Tetragonal InBeP from first principles

InBeP was built from LiBeP (P4/nmm) by replacing Li by In.

Structure relaxed by PBE in the program VASP. Relaxed separately: the machine-learned potential PET-OMat-S.

Computing times, on virtual CPUs of a shared server
Method | k-points | One run
PBE (VASP) | 10×10×6 | 3.3 min on 1 CPU
r2SCAN (VASP) | 10×10×6 | 3.8 min on 4 CPUs
HSE06 (VASP) | 6×6×3 | 4.2 min on 16 CPUs
PET-OMat-S | n/a | under 1 s on 1 CPU
One run is the wall time to compute the 6-atom cell from scratch, at fixed geometry with those k-points, plus any analysis of its bands, orbitals and charges, which differs between methods.

The cell's proportions changed by 41% as it relaxed. The density of states is a broadened average over interpolated bands, and can be 20% or more from the value at the Fermi level itself. The formation energy's elemental references include orthorhombic P.

The crystal is tetragonal (P4/nmm). Its primitive cell in POSCAR format:
InBeP
1.0
3.5972 0 0
0 3.5972 0
0 0 8.4167
In Be P
2 2 2
Direct
0.5 0 0.3536
0 0.5 0.6464
0.5 0.5 0
0 0 0
0.5 0 0.8452
0 0.5 0.1548

Formation energy (eV/atom): PBE gives −0.117, PET-OMat-S gives −0.134
Volume per atom (Å³): PBE gives 18.15, PET-OMat-S gives 19.08
Density of states at E_F (states/eV per atom): PBE gives 0.21
Highest phonon at Γ (cm⁻¹): PBE gives 544, PET-OMat-S gives 520

It has no band gap in PBE, and the states at the Fermi level are mainly In p and P p.

At 0 K, PBE finds almost no stiffness against one strain.